Relaxed structures: CsGeBr3

Biaxial strain was applied to CsGeBr3 in the (0001) plane. Positive strain is tensile. Indices refer to the conventional cell of the ordered crystal (R3m). The atoms and the rest of the lattice relaxed, so that the only stress is the imposed one.

CsGeBr3 (R3m), -2% biaxial strain in the (0001) plane, relaxed in PBE (VASP) (doubtful):
{"group": "R3m", "cell": {"a": 7.885, "c": 10.666}, "sites": [["Br", "9b", 0.1718, 0.3436, 0.3099], ["Cs", "3a", 0, 0, 0.0053], ["Ge", "3a", 0, 0, 0.5211]]}

CsGeBr3 (R3m), -1% biaxial strain in the (0001) plane, relaxed in PBE (VASP) (doubtful):
{"group": "R3m", "cell": {"a": 7.965, "c": 10.511}, "sites": [["Br", "9b", 0.1733, 0.3465, 0.3115], ["Cs", "3a", 0, 0, 0.0006], ["Ge", "3a", 0, 0, 0.5209]]}

CsGeBr3 (R3m), +1% biaxial strain in the (0001) plane, relaxed in PBE (VASP):
{"group": "R3m", "cell": {"a": 8.126, "c": 10.271}, "sites": [["Br", "9b", 0.1763, 0.3525, 0.3133], ["Cs", "3a", 0, 0, 0.9963], ["Ge", "3a", 0, 0, 0.5198]]}

CsGeBr3 (R3m), +2% biaxial strain in the (0001) plane, relaxed in PBE (VASP):
{"group": "R3m", "cell": {"a": 8.206, "c": 10.163}, "sites": [["Br", "9b", 0.1778, 0.3556, 0.3142], ["Cs", "3a", 0, 0, 0.994], ["Ge", "3a", 0, 0, 0.5193]]}

CsGeBr3 (R3m), +2% biaxial strain in the (0001) plane, other dimensions held, relaxed in PBE (VASP):
{"group": "R3m", "cell": {"a": 8.206, "c": 10.391}, "sites": [["Br", "9b", 0.1778, 0.3556, 0.3126], ["Cs", "3a", 0, 0, 0.9967], ["Ge", "3a", 0, 0, 0.5214]]}
